Relaxed structures: TeO2

Films of TeO2 with (010) faces were cut to different thicknesses. Each has the bulk's composition, and bare surfaces. The in-plane lattice was held at the bulk's, and all atoms relaxed.

TeO2 (Fdd2), relaxed in HSE06:
{"group": "Fdd2", "cell": {"a": 8.285, "b": 10.358, "c": 4.58}, "sites": [["O", "16b", 0.1039, 0.3134, 0.5279], ["Te", "8a", 0, 0, 0.0013]]}

TeO2 (Fdd2), relaxed in r2SCAN:
{"group": "Fdd2", "cell": {"a": 8.207, "b": 10.389, "c": 4.496}, "sites": [["O", "16b", 0.1015, 0.3121, 0.531], ["Te", "8a", 0, 0, 0.9951]]}

TeO2 (Fdd2), relaxed in r2SCAN+D4:
{"group": "Fdd2", "cell": {"a": 8.132, "b": 10.366, "c": 4.432}, "sites": [["O", "16b", 0.0999, 0.3115, 0.5326], ["Te", "8a", 0, 0, 0.9919]]}

The (010) surface of TeO2 (Fdd2), 7.9 Å film, relaxed in HSE06:
9
Lattice="4.7323 -0.1373 0 -2.3996 4.0811 0 0 0 19.5241" pbc="T T F"
O 1.536 3.899 6.921
Te 3.655 1.558 7.234
O 1.941 1.359 8.017
O -0.393 1.858 9.065
Te 1.334 2.256 9.762
O 1.817 0.551 10.459
O 0.257 2.356 11.507
Te -0.395 3.953 12.29
O 2.678 3.224 12.604

The (010) surface of TeO2 (Fdd2), 7.9 Å film, relaxed in PBEsol:
9
Lattice="4.4932 0.0002 0 -2.164 3.9378 0 0 0 19.5241" pbc="T T F"
O 1.687 3.848 6.842
Te 3.563 1.668 7.191
O 1.798 1.368 7.939
O -0.437 1.839 9.116
Te 1.34 2.266 9.762
O 1.822 0.502 10.408
O 0.333 2.235 11.585
Te -0.254 3.926 12.333
O 2.56 3.331 12.682

The (010) surface of TeO2 (Fdd2), 7.9 Å film, relaxed in r2SCAN:
9
Lattice="4.6765 -0.1542 0 -2.3875 4.0241 0 0 0 19.5241" pbc="T T F"
O 1.504 3.81 6.912
Te 3.614 1.54 7.219
O 1.887 1.311 8.005
O -0.42 1.846 9.078
Te 1.328 2.245 9.762
O 1.82 0.521 10.446
O 0.24 2.286 11.52
Te -0.391 3.909 12.305
O 2.615 3.153 12.612

The (010) surface of TeO2 (Fdd2), 7.9 Å film, relaxed in r2SCAN+D4:
9
Lattice="4.6278 -0.1628 0 -2.3716 3.9772 0 0 0 19.5241" pbc="T T F"
O 1.477 3.755 6.893
Te 3.572 1.53 7.214
O 1.848 1.281 8.002
O -0.435 1.83 9.08
Te 1.314 2.222 9.762
O 1.813 0.5 10.444
O 0.233 2.237 11.522
Te -0.38 3.867 12.31
O 2.579 3.103 12.631

The (010) surface of TeO2 (Fdd2), 10.6 Å film, relaxed in HSE06:
12
Lattice="4.7323 -0.1373 0 -2.3996 4.0811 0 0 0 22.1618" pbc="T T F"
O 1.458 3.828 7.011
Te 3.549 1.491 7.28
O 1.819 1.271 8.015
O -0.533 1.86 9.126
Te 1.242 2.248 9.726
O 1.563 0.615 10.562
O 0.363 2.656 11.6
Te 2.441 0.207 12.435
O -1.733 3.901 13.036
O 0.619 3.311 14.147
Te 2.349 3.531 14.882
O 2.658 1.787 15.15

The (010) surface of TeO2 (Fdd2), 10.6 Å film, relaxed in PBEsol:
12
Lattice="4.4932 0.0002 0 -2.164 3.9378 0 0 0 22.1618" pbc="T T F"
O 1.588 3.777 6.913
Te 3.449 1.605 7.216
O 1.673 1.292 7.92
O -0.575 1.84 9.152
Te 1.241 2.276 9.707
O 1.592 0.574 10.481
O 0.51 2.543 11.681
Te 2.323 0.307 12.455
O -1.657 3.809 13.01
O 0.591 3.261 14.242
Te 2.367 3.574 14.946
O 2.67 1.809 15.248

The (010) surface of TeO2 (Fdd2), 10.6 Å film, relaxed in r2SCAN:
12
Lattice="4.6765 -0.1542 0 -2.3875 4.0241 0 0 0 22.1618" pbc="T T F"
O 1.424 3.741 6.989
Te 3.508 1.474 7.262
O 1.769 1.222 7.999
O -0.556 1.839 9.138
Te 1.235 2.236 9.724
O 1.563 0.578 10.544
O 0.369 2.59 11.617
Te 2.429 0.224 12.437
O -1.749 3.851 13.024
O 0.575 3.234 14.163
Te 2.315 3.486 14.9
O 2.618 1.729 15.173

The (010) surface of TeO2 (Fdd2), 10.6 Å film, relaxed in r2SCAN+D4:
12
Lattice="4.6278 -0.1628 0 -2.3716 3.9772 0 0 0 22.1618" pbc="T T F"
O 1.4 3.684 6.972
Te 3.471 1.463 7.259
O 1.734 1.193 7.999
O -0.565 1.82 9.143
Te 1.226 2.214 9.727
O 1.558 0.551 10.539
O 0.372 2.54 11.623
Te 2.412 0.226 12.435
O -1.751 3.808 13.019
O 0.548 3.182 14.163
Te 2.285 3.451 14.903
O 2.586 1.695 15.19

The (010) surface of TeO2 (Fdd2), 13.2 Å film, relaxed in HSE06:
15
Lattice="4.7323 -0.1373 0 -2.3996 4.0811 0 0 0 24.7995" pbc="T T F"
O 1.497 3.751 7.014
Te 3.589 1.411 7.296
O 1.852 1.188 8.015
O -0.503 1.764 9.154
Te 1.279 2.134 9.746
O 1.57 0.474 10.541
O 0.483 2.554 11.669
Te 2.495 0.15 12.4
O -1.56 3.763 13.13
O 0.826 3.576 14.258
Te 0.088 0.177 15.054
O 2.955 2.381 15.645
O 3.715 0.086 16.784
Te 3.074 1.716 17.503
O 1.4 1.147 17.785

The (010) surface of TeO2 (Fdd2), 13.2 Å film, relaxed in PBEsol:
15
Lattice="4.4932 0.0002 0 -2.164 3.9378 0 0 0 24.7995" pbc="T T F"
O 1.619 3.7 6.883
Te 3.484 1.523 7.206
O 1.701 1.21 7.896
O -0.548 1.732 9.153
Te 1.274 2.162 9.7
O 1.599 0.446 10.446
O 0.629 2.456 11.721
Te 2.398 0.257 12.4
O -1.479 3.703 13.078
O 0.785 3.585 14.353
Te 0.117 0.189 15.1
O 2.946 2.323 15.647
O 3.569 0.105 16.903
Te 2.985 1.818 17.594
O 1.298 1.232 17.917

The (010) surface of TeO2 (Fdd2), 13.2 Å film, relaxed in r2SCAN:
15
Lattice="4.6765 -0.1542 0 -2.3875 4.0241 0 0 0 24.7995" pbc="T T F"
O 1.459 3.661 6.992
Te 3.543 1.391 7.275
O 1.797 1.137 7.994
O -0.531 1.74 9.163
Te 1.267 2.124 9.737
O 1.566 0.445 10.524
O 0.489 2.501 11.683
Te 2.488 0.176 12.4
O -1.576 3.722 13.117
O 0.781 3.522 14.275
Te 0.107 0.199 15.062
O 2.925 2.308 15.636
O 3.663 0.033 16.805
Te 3.044 1.686 17.525
O 1.361 1.106 17.808

The (010) surface of TeO2 (Fdd2), 13.2 Å film, relaxed in r2SCAN+D4:
15
Lattice="4.6278 -0.1628 0 -2.3716 3.9772 0 0 0 24.7995" pbc="T T F"
O 1.431 3.605 6.977
Te 3.503 1.381 7.275
O 1.759 1.11 7.997
O -0.543 1.721 9.171
Te 1.255 2.105 9.742
O 1.557 0.423 10.522
O 0.49 2.457 11.691
Te 2.47 0.183 12.4
O -1.582 3.683 13.109
O 0.748 3.476 14.277
Te 0.112 0.207 15.058
O 2.898 2.26 15.629
O 3.626 0.006 16.803
Te 3.023 1.665 17.525
O 1.342 1.083 17.822
